Relaxed structures: Ti2SiSn

Films of Ti2SiSn with (100) faces were cut to different thicknesses. Each has the bulk's composition, and bare surfaces. Indices refer to the conventional cell of the ordered crystal (Pmn21). The in-plane lattice was held at the bulk's, and all atoms relaxed.

The (100) surface of Ti2SiSn (Pmn21), 3.8 Å film, relaxed in PBE (GPAW):
8
Lattice="6.943 0 0 0 5.3599 0 0 0 14.9119" pbc="T T F"
Sn 5.368 2.167 5.817
Si 2.045 0.554 6.625
Ti 2.766 3.307 6.837
Ti 6.624 4.692 6.978
Ti 0.319 2.012 7.934
Ti 4.177 0.627 8.075
Si 4.898 3.234 8.287
Sn 1.575 4.847 9.095

The (100) surface of Ti2SiSn (Pmn21), 5.7 Å film, relaxed in PBE (GPAW):
12
Lattice="6.943 0 0 0 5.3599 0 0 0 16.8238" pbc="T T F"
Sn 5.61 2.181 6.16
Si 1.934 0.646 6.367
Ti 2.998 3 6.681
Ti 6.404 4.914 6.809
Ti 3.978 0.818 8.412
Ti 0.532 1.842 8.412
Si 4.853 3.567 8.412
Sn 1.572 4.448 8.412
Ti 6.404 4.914 10.015
Ti 2.998 3 10.143
Si 1.934 0.646 10.457
Sn 5.61 2.181 10.663

The (100) surface of Ti2SiSn (Pmn21), 7.6 Å film, relaxed in PBE (GPAW):
16
Lattice="6.943 0 0 0 5.3599 0 0 0 18.7357" pbc="T T F"
Sn 5.513 2.206 6.195
Si 1.953 0.434 6.422
Ti 2.849 3.185 6.734
Ti 6.389 4.89 6.794
Ti 3.818 0.73 8.24
Ti 0.656 1.868 8.24
Si 4.761 3.658 8.374
Sn 1.38 4.469 8.642
Sn 5.563 1.789 10.094
Si 2.182 0.978 10.361
Ti 3.125 3.41 10.495
Ti 6.287 4.548 10.495
Ti 0.554 2.21 11.941
Ti 4.095 0.505 12.001
Si 4.99 3.114 12.314
Sn 1.43 4.886 12.541
